Relaxed structures: SnSi4C5

In SnSi4C5, one C atom in 20 (site 3 of 5) was replaced by B, N or As. All runs used one cell of 40 atoms, in which the atoms and the lattice relaxed.

B substituting for C (site 3 of 5) in SnSi4C5 (R3m), 1 in 20, relaxed in LDA (VASP):
{"group": "R3m", "cell": {"a": 6.32, "c": 39.223}, "sites": [["B", "3a", 0, 0, 0.605], ["C", "3a", 0, 0, 0.0025], ["C", "3a", 0, 0, 0.1297], ["C", "3a", 0, 0, 0.4005], ["C", "3a", 0, 0, 0.8601], ["C", "9b", 0.0001, 0.5001, 0.3999], ["C", "9b", 0.0027, 0.5013, 0.859], ["C", "9b", 0.0027, 0.5013, 0.0031], ["C", "9b", 0.1671, 0.3342, 0.4637], ["C", "9b", 0.1673, 0.3345, 0.9396], ["Si", "3a", 0, 0, 0.0817], ["Si", "3a", 0, 0, 0.3523], ["Si", "3a", 0, 0, 0.8127], ["Si", "3a", 0, 0, 0.9544], ["Si", "9b", 0.0007, 0.5004, 0.3516], ["Si", "9b", 0.0015, 0.5008, 0.8121], ["Si", "9b", 0.0021, 0.5011, 0.9548], ["Si", "9b", 0.1669, 0.3338, 0.4154], ["Sn", "3a", 0, 0, 0.5502], ["Sn", "9b", 0.1673, 0.3346, 0.8844]]}

N substituting for C (site 3 of 5) in SnSi4C5 (R3m), 1 in 20, relaxed in LDA (VASP):
{"group": "R3m", "cell": {"a": 6.318, "c": 38.962}, "sites": [["C", "3a", 0, 0, 0.1402], ["C", "3a", 0, 0, 0.6002], ["C", "3a", 0, 0, 0.8694], ["C", "3a", 0, 0, 0.9975], ["C", "9b", 0, 0.5, 0.6], ["C", "9b", 0.0009, 0.5005, 0.9974], ["C", "9b", 0.1667, 0.3334, 0.2029], ["C", "9b", 0.1672, 0.3344, 0.4734], ["C", "9b", 0.1673, 0.3346, 0.7275], ["N", "3a", 0, 0, 0.3926], ["Si", "3a", 0, 0, 0.0455], ["Si", "3a", 0, 0, 0.1874], ["Si", "3a", 0, 0, 0.6487], ["Si", "3a", 0, 0, 0.9178], ["Si", "9b", 0.0001, 0.5001, 0.6484], ["Si", "9b", 0.0006, 0.5003, 0.1874], ["Si", "9b", 0.1667, 0.3334, 0.2512], ["Si", "9b", 0.1692, 0.3385, 0.3785], ["Sn", "3a", 0, 0, 0.4506], ["Sn", "9b", 0.1669, 0.3338, 0.7833]]}

As substituting for C (site 3 of 5) in SnSi4C5 (R3m), 1 in 20, relaxed in LDA (VASP):
{"group": "R3m", "cell": {"a": 6.401, "c": 39.356}, "sites": [["As", "3a", 0, 0, 0.1041], ["C", "3a", 0, 0, 0.3604], ["C", "3a", 0, 0, 0.5027], ["C", "3a", 0, 0, 0.6289], ["C", "3a", 0, 0, 0.9013], ["C", "9b", 0.0001, 0.5001, 0.9001], ["C", "9b", 0.0024, 0.5012, 0.5043], ["C", "9b", 0.003, 0.5015, 0.106], ["C", "9b", 0.0131, 0.5066, 0.3583], ["C", "9b", 0.1673, 0.3346, 0.9639], ["Si", "3a", 0, 0, 0.313], ["Si", "3a", 0, 0, 0.4546], ["Si", "3a", 0, 0, 0.5815], ["Si", "3a", 0, 0, 0.8535], ["Si", "9b", 0.001, 0.5005, 0.8521], ["Si", "9b", 0.0057, 0.5029, 0.3115], ["Si", "9b", 0.0489, 0.5244, 0.4574], ["Si", "9b", 0.1671, 0.3342, 0.9158], ["Sn", "3a", 0, 0, 0.0411], ["Sn", "9b", 0.1668, 0.3336, 0.3834]]}

As substituting for C (site 3 of 5) in SnSi4C5 (R3m), 1 in 20, relaxed in PBE (CP2K):
{"group": "R3m", "cell": {"a": 6.473, "c": 39.782}, "sites": [["As", "3a", 0, 0, 0.3956], ["C", "3a", 0, 0, 0.14], ["C", "3a", 0, 0, 0.5987], ["C", "3a", 0, 0, 0.8711], ["C", "3a", 0, 0, 0.9972], ["C", "9b", 0, 0.5, 0.5999], ["C", "9b", 0.0013, 0.5006, 0.8696], ["C", "9b", 0.1678, 0.3357, 0.3289], ["C", "9b", 0.1681, 0.3361, 0.7269], ["C", "9b", 0.1725, 0.3451, 0.4753], ["Si", "3a", 0, 0, 0.0452], ["Si", "3a", 0, 0, 0.1872], ["Si", "3a", 0, 0, 0.6464], ["Si", "3a", 0, 0, 0.9184], ["Si", "9b", 0.0008, 0.5004, 0.9175], ["Si", "9b", 0.1672, 0.3344, 0.9811], ["Si", "9b", 0.1694, 0.3388, 0.5219], ["Si", "9b", 0.1915, 0.383, 0.3758], ["Sn", "3a", 0, 0, 0.4589], ["Sn", "9b", 0.0003, 0.5001, 0.4504]]}
